Relaxed structures: YMn6Sn6

In YMn6Sn6, a fraction x of the Sn atoms was replaced by Ge. Every composition used one cell of 13 atoms with 6 of these sites, and the atoms and the lattice relaxed.

YMn6Sn6 (P6/mmm), spin-polarized, relaxed in TPSS (VASP):
{"group": "P6/mmm", "cell": {"a": 5.395, "c": 8.935}, "sites": [["Mn", "6i", 0, 0.5, 0.248], ["Sn", "2c", "1/3", "2/3", 0], ["Sn", "2d", "1/3", "2/3", 0.5], ["Sn", "2e", 0, 0, 0.3339], ["Y", "1a", 0, 0, 0]]}

YMn6Sn2Ge4 (P-6m2), spin-polarized, relaxed in TPSS (VASP):
{"group": "P-6m2", "cell": {"a": 5.187, "c": 8.453}, "sites": [["Ge", "1d", "1/3", "2/3", 0.5], ["Ge", "1e", "2/3", "1/3", 0], ["Ge", "2g", 0, 0, 0.34], ["Mn", "6n", 0.0003, 0.5002, 0.2503], ["Sn", "1c", "1/3", "2/3", 0], ["Sn", "1f", "2/3", "1/3", 0.5], ["Y", "1a", 0, 0, 0]]}

YMn6Ge6 (P6/mmm), spin-polarized, relaxed in TPSS (VASP):
{"group": "P6/mmm", "cell": {"a": 5.09, "c": 8.073}, "sites": [["Ge", "2c", "1/3", "2/3", 0], ["Ge", "2d", "1/3", "2/3", 0.5], ["Ge", "2e", 0, 0, 0.3449], ["Mn", "6i", 0, 0.5, 0.2502], ["Y", "1a", 0, 0, 0]]}
